Relaxed structures: CdHgZn2S4

One point defect at a time was put into CdHgZn2S4: Zn-on-Cd antisite; Hg vacancy; Cd-on-Hg antisite. The perfect cell has 32 atoms. Its lattice was held, and the atoms relaxed.

CdHgZn2S4 (P3m1), relaxed in PBEsol (GPAW):
{"group": "P3m1", "cell": {"a": 3.939, "c": 13.121}, "sites": [["Cd", "1b", "1/3", "2/3", 0.5073], ["Hg", "1c", "2/3", "1/3", 0.2346], ["S", "1b", "1/3", "2/3", 0.3173], ["S", "1b", "1/3", "2/3", 0.8125], ["S", "1c", "2/3", "1/3", 0.0431], ["S", "1c", "2/3", "1/3", 0.5827], ["Zn", "1b", "1/3", "2/3", 0.9896], ["Zn", "1c", "2/3", "1/3", 0.7589]]}

CdHgZn2S4 (P3m1), relaxed in PBE (SIESTA):
{"group": "P3m1", "cell": {"a": 4.037, "c": 13.331}, "sites": [["Cd", "1b", "1/3", "2/3", 0.5077], ["Hg", "1c", "2/3", "1/3", 0.2369], ["S", "1b", "1/3", "2/3", 0.3159], ["S", "1b", "1/3", "2/3", 0.8118], ["S", "1c", "2/3", "1/3", 0.0439], ["S", "1c", "2/3", "1/3", 0.5812], ["Zn", "1b", "1/3", "2/3", 0.9896], ["Zn", "1c", "2/3", "1/3", 0.759]]}

A neutral Zn-on-Cd antisite in CdHgZn2S4 (P3m1), 32-atom cell, relaxed in PBEsol (GPAW):
{"group": "P3m1", "cell": {"a": 7.878, "c": 13.121}, "sites": [["Cd", "3d", 0.3336, 0.1668, 0.4928], ["Hg", "1a", 0, 0, 0.7675], ["Hg", "3d", 0.0076, 0.5038, 0.7615], ["S", "1a", 0, 0, 0.4168], ["S", "1a", 0, 0, 0.9592], ["S", "1b", "1/3", "2/3", 0.1879], ["S", "1b", "1/3", "2/3", 0.6671], ["S", "3d", 0.0011, 0.5006, 0.9547], ["S", "3d", 0.0157, 0.5079, 0.4227], ["S", "3d", 0.3324, 0.1662, 0.6833], ["S", "3d", 0.3356, 0.1678, 0.1891], ["Zn", "1a", 0, 0, 0.2406], ["Zn", "1b", "1/3", "2/3", 0.0105], ["Zn", "1b", "1/3", "2/3", 0.4872], ["Zn", "3d", 0.0022, 0.5011, 0.245], ["Zn", "3d", 0.3354, 0.1677, 0.0107]]}

A neutral Zn-on-Cd antisite in CdHgZn2S4 (P3m1), 32-atom cell, relaxed in PBE (SIESTA):
{"group": "P3m1", "cell": {"a": 8.075, "c": 13.331}, "sites": [["Cd", "3d", 0.333, 0.1665, 0.493], ["Hg", "1a", 0, 0, 0.7638], ["Hg", "3d", 0.0088, 0.5044, 0.7598], ["S", "1a", 0, 0, 0.4183], ["S", "1a", 0, 0, 0.9574], ["S", "1b", "1/3", "2/3", 0.1887], ["S", "1b", "1/3", "2/3", 0.6687], ["S", "3d", 0.0013, 0.5007, 0.954], ["S", "3d", 0.0144, 0.5072, 0.4239], ["S", "3d", 0.3335, 0.1668, 0.685], ["S", "3d", 0.3354, 0.1677, 0.1895], ["Zn", "1a", 0, 0, 0.2404], ["Zn", "1b", "1/3", "2/3", 0.0104], ["Zn", "1b", "1/3", "2/3", 0.4861], ["Zn", "3d", 0.0018, 0.5009, 0.245], ["Zn", "3d", 0.3345, 0.1672, 0.0105]]}

A neutral Hg vacancy in CdHgZn2S4 (P3m1), 32-atom cell, relaxed in PBEsol (GPAW):
{"group": "P3m1", "cell": {"a": 7.878, "c": 13.121}, "sites": [["Cd", "1b", "1/3", "2/3", 0.4927], ["Cd", "3d", 0.3304, 0.1652, 0.5015], ["Hg", "3d", 0.5077, 0.0154, 0.7584], ["S", "1a", 0, 0, 0.4177], ["S", "1a", 0, 0, 0.9485], ["S", "1b", "1/3", "2/3", 0.1865], ["S", "1b", "1/3", "2/3", 0.684], ["S", "3d", 0.2986, 0.1493, 0.6904], ["S", "3d", 0.3338, 0.1669, 0.1871], ["S", "3d", 0.5008, 0.0016, 0.9536], ["S", "3d", 0.502, 0.0039, 0.4204], ["Zn", "1a", 0, 0, 0.2393], ["Zn", "1b", "1/3", "2/3", 0.0053], ["Zn", "3d", 0.3211, 0.1605, 0.0065], ["Zn", "3d", 0.5004, 0.0008, 0.2409]]}

A neutral Hg vacancy in CdHgZn2S4 (P3m1), 32-atom cell, relaxed in PBE (SIESTA):
{"group": "P3m1", "cell": {"a": 8.075, "c": 13.331}, "sites": [["Cd", "1b", "1/3", "2/3", 0.4941], ["Cd", "3d", 0.3311, 0.1656, 0.4998], ["Hg", "3d", 0.5091, 0.0182, 0.7572], ["S", "1a", 0, 0, 0.4192], ["S", "1a", 0, 0, 0.9487], ["S", "1b", "1/3", "2/3", 0.1864], ["S", "1b", "1/3", "2/3", 0.6868], ["S", "3d", 0.3013, 0.1507, 0.6902], ["S", "3d", 0.3335, 0.1667, 0.1878], ["S", "3d", 0.501, 0.0021, 0.9531], ["S", "3d", 0.5012, 0.0025, 0.4214], ["Zn", "1a", 0, 0, 0.24], ["Zn", "1b", "1/3", "2/3", 0.0046], ["Zn", "3d", 0.3215, 0.1608, 0.0067], ["Zn", "3d", 0.5001, 0.0002, 0.2407]]}

A neutral Cd-on-Hg antisite in CdHgZn2S4 (P3m1), 32-atom cell, relaxed in PBEsol (GPAW):
{"group": "P3m1", "cell": {"a": 7.878, "c": 13.121}, "sites": [["Cd", "1a", 0, 0, 0.7619], ["Cd", "1b", "1/3", "2/3", 0.492], ["Cd", "3d", 0.3334, 0.1667, 0.4936], ["Hg", "3d", 0.0004, 0.5002, 0.7656], ["S", "1a", 0, 0, 0.4179], ["S", "1a", 0, 0, 0.9537], ["S", "1b", "1/3", "2/3", 0.1879], ["S", "1b", "1/3", "2/3", 0.6822], ["S", "3d", 0, 0.5, 0.9572], ["S", "3d", 0.3314, 0.1657, 0.6837], ["S", "3d", 0.3329, 0.1665, 0.1873], ["S", "3d", 0.5003, 0.0007, 0.4175], ["Zn", "1a", 0, 0, 0.2415], ["Zn", "1b", "1/3", "2/3", 0.0107], ["Zn", "3d", 0.3316, 0.1658, 0.0101], ["Zn", "3d", 0.5002, 0.0004, 0.2411]]}

A neutral Cd-on-Hg antisite in CdHgZn2S4 (P3m1), 32-atom cell, relaxed in PBE (SIESTA):
{"group": "P3m1", "cell": {"a": 8.075, "c": 13.331}, "sites": [["Cd", "1a", 0, 0, 0.7608], ["Cd", "1b", "1/3", "2/3", 0.4911], ["Cd", "3d", 0.3327, 0.1663, 0.4932], ["Hg", "3d", 0.001, 0.5005, 0.7634], ["S", "1a", 0, 0, 0.4188], ["S", "1a", 0, 0, 0.9539], ["S", "1b", "1/3", "2/3", 0.1887], ["S", "1b", "1/3", "2/3", 0.6831], ["S", "3d", 0.0002, 0.5001, 0.9564], ["S", "3d", 0.3315, 0.1657, 0.685], ["S", "3d", 0.3331, 0.1666, 0.1879], ["S", "3d", 0.5005, 0.001, 0.419], ["Zn", "1a", 0, 0, 0.241], ["Zn", "1b", "1/3", "2/3", 0.0108], ["Zn", "3d", 0.3323, 0.1662, 0.0099], ["Zn", "3d", 0.5002, 0.0003, 0.2411]]}
